Tetragonal BaMg3La2 from first principles

The starting structure is a calculated one from the Alexandria database (agm005790952).

r2SCAN: meta-GGA DFT (our DFT code), gave the structure
HSE06: hybrid DFT (our DFT code), at the r2SCAN geometry
PBEsol: plane-wave DFT (our DFT code), relaxed for itself
PET-MAD-S 1.6: machine-learned potential, relaxed for itself

Computing times, on virtual CPUs of a shared AMD EPYC server
Method | k-points | One run
r2SCAN (our DFT code) | 9×9×3 | 41 s on 1 CPU
r2SCAN (VASP) | 9×9×3 | not given
PBEsol (our DFT code) | 9×9×3 | 30 s on 1 CPU
r2SCAN+D3(BJ) (VASP) | 9×9×3 | not given
HSE06 (our DFT code) | 9×9×3 | 81 s on 6 CPUs
PET-MAD-S 1.6 | n/a | under 1 s on 1 CPU
One run is the wall time to compute the 6-atom cell from scratch, at fixed geometry with those k-points, plus any analysis of its bands, orbitals and charges, which differs between methods.

HSE06 tends to make a metal's bands too wide and its moments too large, so a GGA is often nearer to measurement. The density of states is a broadened average over interpolated bands, and can be 20% or more from the value at the Fermi level itself.

Property | r2SCAN | HSE06 | PBEsol | PET-MAD-S 1.6
Formation energy (eV/atom) | −0.091 | n/a | −0.072 | −0.102
Volume per atom (Å³) | 34.67 | n/a | 32.63 | 34.56
Bulk modulus (GPa) | n/a | n/a | 28 | 25
Density of states at E_F (states/eV per atom) | 0.92 | 0.78 | 0.93 | n/a
Shear modulus (GPa) | n/a | n/a | 18 | 14
Debye temperature from elasticity (K) | n/a | n/a | 213 | 193
Highest phonon at Γ (cm⁻¹) | n/a | n/a | 202 | 195

It has no band gap in r2SCAN. It has none in HSE06 either.

At 0 K, PBEsol finds no imaginary vibration at the zone centre.

The crystal is tetragonal (P4/mmm). Its primitive cell in fractional coordinates:
a, b, c = 4.072, 4.072, 12.545 Å; α, β, γ = 90°, 90°, 90°
Mg 0.5 0.5 0.5
Mg 0.5 0.5 0.1955
Mg 0.5 0.5 0.8045
Ba 0 0 0
La 0 0 0.349
La 0 0 0.651